Relaxed structures: Fe2CoSi

One point defect at a time was put into Fe2CoSi: Si vacancy; Co vacancy. The perfect cell has 32 atoms. Its lattice was held, and the atoms relaxed.

A neutral Si vacancy in Fe2CoSi (F-43m), 32-atom cell, spin-polarized, relaxed in r2SCAN:
{"group": "F-43m", "cell": {"a": 11.132}, "sites": [["Co", "16e", 0.1257, 0.1257, 0.8743], ["Co", "16e", 0.1274, 0.1274, 0.3726], ["Fe", "4c", 0.25, 0.25, 0.25], ["Fe", "4d", 0.25, 0.25, 0.75], ["Fe", "16e", 0.1182, 0.1182, 0.1182], ["Fe", "16e", 0.1246, 0.1246, 0.6246], ["Fe", "24f", 0, 0, 0.251], ["Si", "4b", 0, 0, 0.5], ["Si", "24g", 0.0016, 0.25, 0.75]]}

A neutral Si vacancy in Fe2CoSi (F-43m), 32-atom cell, spin-polarized, relaxed in PBEsol:
{"group": "F-43m", "cell": {"a": 11.067}, "sites": [["Co", "16e", 0.1243, 0.1243, 0.3757], ["Co", "16e", 0.1244, 0.1244, 0.8756], ["Fe", "4c", 0.25, 0.25, 0.25], ["Fe", "4d", 0.25, 0.25, 0.75], ["Fe", "16e", 0.1241, 0.1241, 0.1241], ["Fe", "16e", 0.1247, 0.1247, 0.6247], ["Fe", "24f", 0, 0, 0.2467], ["Si", "4b", 0, 0, 0.5], ["Si", "24g", 0.0001, 0.25, 0.25]]}

A neutral Co vacancy in Fe2CoSi (F-43m), 32-atom cell, spin-polarized, relaxed in r2SCAN:
{"group": "F-43m", "cell": {"a": 11.132}, "sites": [["Co", "4c", 0.25, 0.25, 0.25], ["Co", "24f", 0, 0, 0.25], ["Fe", "4a", 0, 0, 0], ["Fe", "4b", 0, 0, 0.5], ["Fe", "16e", 0.1248, 0.1248, 0.1248], ["Fe", "16e", 0.1288, 0.1288, 0.6288], ["Fe", "24g", 0.0013, 0.25, 0.25], ["Si", "16e", 0.125, 0.125, 0.375], ["Si", "16e", 0.1287, 0.1287, 0.8713]]}

A neutral Co vacancy in Fe2CoSi (F-43m), 32-atom cell, spin-polarized, relaxed in PBEsol:
{"group": "F-43m", "cell": {"a": 11.067}, "sites": [["Co", "4c", 0.25, 0.25, 0.25], ["Co", "24f", 0, 0, 0.2507], ["Fe", "4a", 0, 0, 0], ["Fe", "4b", 0, 0, 0.5], ["Fe", "16e", 0.1245, 0.1245, 0.1245], ["Fe", "16e", 0.1308, 0.1308, 0.6308], ["Fe", "24g", 0.002, 0.25, 0.25], ["Si", "16e", 0.1241, 0.1241, 0.3759], ["Si", "16e", 0.1286, 0.1286, 0.8714]]}
